Relaxed structures: Ga5AlN6

Films of Ga5AlN6 with (10-10) faces were cut to different thicknesses. Each has the bulk's composition, and bare surfaces. Indices refer to the conventional cell of the ordered crystal (P31m). On the hexagonal axes of the simpler crystal in which Al and Ga aren't told apart, (10-10) is of the type {11-20}. The in-plane lattice was held at the bulk's, and all atoms relaxed.

Ga5AlN6 (P31m), relaxed in PBEsol (VASP):
{"group": "P31m", "cell": {"a": 5.488, "c": 5.156}, "sites": [["Al", "1a", 0, 0, 0.4984], ["Ga", "2b", "1/3", "2/3", 0.4987], ["Ga", "3c", 0, 0.3314, 0.9993], ["N", "1a", 0, 0, 0.8663], ["N", "2b", "1/3", "2/3", 0.8774], ["N", "3c", 0, 0.3259, 0.3784]]}

The (10-10) surface of Ga5AlN6 (P31m), 4.8 Å film, relaxed in PBEsol (VASP):
12
Lattice="5.4883 0 0 0 5.1559 0 0 0 16.1688" pbc="T T F"
N 1.874 1.903 6.525
N 5.455 4.48 6.46
Ga 1.65 0.086 6.669
Ga 0.187 2.665 6.671
N 4.544 1.904 8.084
Al 2.765 2.519 8.084
N 2.741 4.426 8.084
Ga 4.548 5.105 8.084
Ga 1.65 0.086 9.5
Ga 0.187 2.665 9.497
N 1.874 1.903 9.644
N 5.455 4.48 9.709

The (10-10) surface of Ga5AlN6 (P31m), 9.5 Å film, relaxed in PBEsol (VASP):
24
Lattice="5.4883 0 0 0 5.1559 0 0 0 20.9219" pbc="T T F"
N 1.849 1.91 6.547
N 5.466 4.49 6.464
Ga 1.649 0.098 6.711
Ga 0.177 2.682 6.717
Al 2.76 2.548 8.038
Ga 4.55 5.134 8.023
N 4.534 1.926 8.077
N 2.747 4.444 8.066
N 1.867 1.94 9.63
Ga 0.012 2.557 9.685
N 5.483 4.513 9.658
Ga 1.836 5.139 9.677
Ga 2.756 2.557 11.237
Ga 4.58 5.139 11.245
N 4.612 1.94 11.292
N 2.739 4.513 11.264
N 1.79 1.926 12.845
Al 0.015 2.548 12.884
N 0.003 4.444 12.856
Ga 1.806 5.134 12.899
Ga 4.393 0.098 14.211
Ga 2.921 2.682 14.205
N 4.593 1.91 14.374
N 2.722 4.49 14.458

The (10-10) surface of Ga5AlN6 (P31m), 14.3 Å film, relaxed in PBEsol (VASP):
36
Lattice="5.4883 0 0 0 5.1559 0 0 0 25.675" pbc="T T F"
N 1.846 1.914 6.547
N 5.463 4.493 6.462
Ga 1.646 0.101 6.707
Ga 0.174 2.686 6.715
Al 2.755 2.551 8.039
Ga 4.549 5.137 8.022
N 4.531 1.93 8.078
N 2.746 4.448 8.063
N 1.865 1.947 9.632
Ga 0.01 2.563 9.682
N 5.481 4.518 9.657
Ga 1.833 5.146 9.668
N 4.6 1.941 11.29
Ga 2.75 2.561 11.25
N 2.748 4.515 11.252
Ga 4.584 5.142 11.255
N 1.796 1.943 12.838
Al 0.008 2.563 12.838
N 0.002 4.459 12.838
Ga 1.822 5.145 12.838
N 4.6 1.941 14.385
Ga 2.75 2.561 14.425
N 2.748 4.515 14.423
Ga 4.584 5.142 14.42
N 1.865 1.947 16.043
Ga 0.01 2.563 15.993
N 5.481 4.518 16.018
Ga 1.833 5.146 16.007
N 4.531 1.93 17.597
Al 2.755 2.551 17.636
N 2.746 4.448 17.612
Ga 4.549 5.137 17.653
Ga 1.646 0.101 18.968
Ga 0.174 2.686 18.96
N 1.846 1.914 19.128
N 5.463 4.493 19.213
